Relaxed structures: Sb

In pure Sb, every Sb atom was replaced by Si, As or Bi. Each began in the structure of Sb, and the atoms and the lattice relaxed within its symmetry.

Sb (Pm-3m), unstable to distortion according to a learned potential, relaxed in WC (GPAW):
{"group": "Pm-3m", "cell": {"a": 3.064}, "sites": [["Sb", "1a", 0, 0, 0]]}

Sb (Pm-3m), unstable to distortion according to a learned potential, relaxed in r2SCAN+rVV10 (VASP):
{"group": "Pm-3m", "cell": {"a": 3.08}, "sites": [["Sb", "1a", 0, 0, 0]]}

Sb (Pm-3m), unstable to distortion according to a learned potential, relaxed in LDA (SIESTA):
{"group": "Pm-3m", "cell": {"a": 3.07}, "sites": [["Sb", "1a", 0, 0, 0]]}

Si (Pm-3m), unstable to distortion according to a learned potential, relaxed in r2SCAN (VASP):
{"group": "Pm-3m", "cell": {"a": 2.529}, "sites": [["Si", "1a", 0, 0, 0]]}

Si (Pm-3m), unstable to distortion according to a learned potential, relaxed in WC (GPAW):
{"group": "Pm-3m", "cell": {"a": 2.524}, "sites": [["Si", "1a", 0, 0, 0]]}

As (Pm-3m), unstable to distortion according to a learned potential, relaxed in r2SCAN (VASP):
{"group": "Pm-3m", "cell": {"a": 2.711}, "sites": [["As", "1a", 0, 0, 0]]}

As (Pm-3m), unstable to distortion according to a learned potential, relaxed in WC (GPAW):
{"group": "Pm-3m", "cell": {"a": 2.703}, "sites": [["As", "1a", 0, 0, 0]]}

As (Pm-3m), unstable to distortion according to a learned potential, relaxed in r2SCAN+rVV10 (VASP):
{"group": "Pm-3m", "cell": {"a": 2.702}, "sites": [["As", "1a", 0, 0, 0]]}

As (Pm-3m), unstable to distortion according to a learned potential, relaxed in LDA (SIESTA):
{"group": "Pm-3m", "cell": {"a": 2.717}, "sites": [["As", "1a", 0, 0, 0]]}

Bi (Pm-3m), unstable to distortion according to a learned potential, relaxed in r2SCAN+rVV10 (VASP):
{"group": "Pm-3m", "cell": {"a": 3.241}, "sites": [["Bi", "1a", 0, 0, 0]]}

Bi (Pm-3m), unstable to distortion according to a learned potential, relaxed in LDA (SIESTA):
{"group": "Pm-3m", "cell": {"a": 3.212}, "sites": [["Bi", "1a", 0, 0, 0]]}
